TiSiSe4 (P2)

This crystal was modelled from TiSiO4 (P2; itself made from SiO2 by substitution) by replacing O by Se.

Method
VASP relaxed the cell in PBE, with PBE PAW potentials (Si, Ti_sv, Se), a 520 eV cutoff, Gaussian smearing of 0.02 eV. A copy was also relaxed with local-orbital LDA+U (SIESTA; U = 2.5 eV on Ti 3d).

Computing times, on virtual CPUs of a shared server
Method | k-points | One run
PBE (VASP) | 3×3×2 | not given
LDA+U (SIESTA) | 3×3×2 | 1.7 min on 4 CPUs
One run is the wall time to compute the 18-atom cell from scratch, at fixed geometry with those k-points, plus any analysis of its bands, orbitals and charges, which differs between methods.

A machine-learned potential finds that this structure, once disturbed, distorts and gains at least 111 meV per atom.

Structure
The crystal is monoclinic (P2). Its primitive cell in extended XYZ format, in Å:
18
Lattice="7.1298 0 -0.0804 0 7.7911 0 -0.1395 0 12.0027" pbc="T T T"
Se 3.752 6.417 2.081
Se 1.804 3.839 0.583
Se 0.029 1.193 9.958
Se 3.239 6.417 9.841
Se 5.186 3.839 11.339
Se 6.961 1.193 1.964
Se -0.082 6.508 7.948
Se 5.356 3.969 6.784
Se 3.831 1.448 3.942
Se 7.072 6.508 3.974
Se 1.634 3.969 5.138
Se 3.159 1.448 7.98
Si 1.648 7.757 8.875
Si -0.07 5.249 6.001
Si 5.343 7.757 3.047
Ti 0 2.423 0
Ti 3.565 5.286 -0.04
Ti 3.495 2.689 5.961

Properties
Band gap (eV): PBE gives 0.53, LDA+U gives 0.61
Formation energy (eV/atom): PBE gives −0.465
Volume per atom (Å³): PBE gives 37.04, LDA+U gives 34.11
Harmonic-mean electron mass (m_e): PBE gives 0.844, LDA+U gives 0.884
Harmonic-mean hole mass (m_e): PBE gives 0.80, LDA+U gives 0.82

In PBE the gap is direct; the valence edge is mainly Se p; the conduction edge is mainly Ti d. The machine-learned potential MACE-MPA-0+D3(BJ) has no result, as it relaxes the crystal to another structure.